Computed properties of CaSbI (Fmmm)

CaSbI was built from BaSbBr (Fmmm; itself made from BaTe2 by substitution) by replacing Ba by Ca, then replacing Br by I.

Structure relaxed by PBE in the program VASP. Relaxed separately: the machine-learned potential PET-MAD-S 1.6.

Computing times, on virtual CPUs of a shared server
Method | k-points | One run
PBE (VASP) | 8×8×8 | 2.8 min on 2 CPUs
r2SCAN (VASP) | 8×8×8 | 9 min on 4 CPUs
PET-MAD-S 1.6 | n/a | under 1 s on 1 CPU
One run is the wall time to compute the 6-atom cell from scratch, at fixed geometry with those k-points, plus any analysis of its bands, orbitals and charges, which differs between methods.

A machine-learned potential finds that this structure, once disturbed, distorts and gains at least 44 meV per atom. The density of states is a broadened average over interpolated bands, and can be 20% or more from the value at the Fermi level itself. The formation energy's elemental references include the I2 molecule.

data_CaSbI
_symmetry_space_group_name_H-M 'Fmmm'
_symmetry_Int_Tables_number 69
_cell_length_a 7.486
_cell_length_b 9.429
_cell_length_c 11.595
_cell_angle_alpha 90
_cell_angle_beta 90
_cell_angle_gamma 90
loop_
_atom_site_label
_atom_site_fract_x
_atom_site_fract_y
_atom_site_fract_z
I1 0 0 0.164
Sb1 0 0.353 0
Ca1 0.25 0.25 0.25

At 0 K, local-orbital LDA in the program CP2K finds no imaginary vibration at the zone centre, though PET-MAD-S 1.6 finds almost no stiffness against one strain.

Method | Formation energy (eV/atom) | Volume per atom (Å³) | Density of states at E_F (states/eV per atom) | Highest phonon at Γ (cm⁻¹)
PBE | −0.868 | 34.10 | 0.49 | n/a
PET-MAD-S 1.6 | −1.019 | 33.03 | n/a | 203

It has no band gap in PBE, and the states at the Fermi level are mainly Sb p.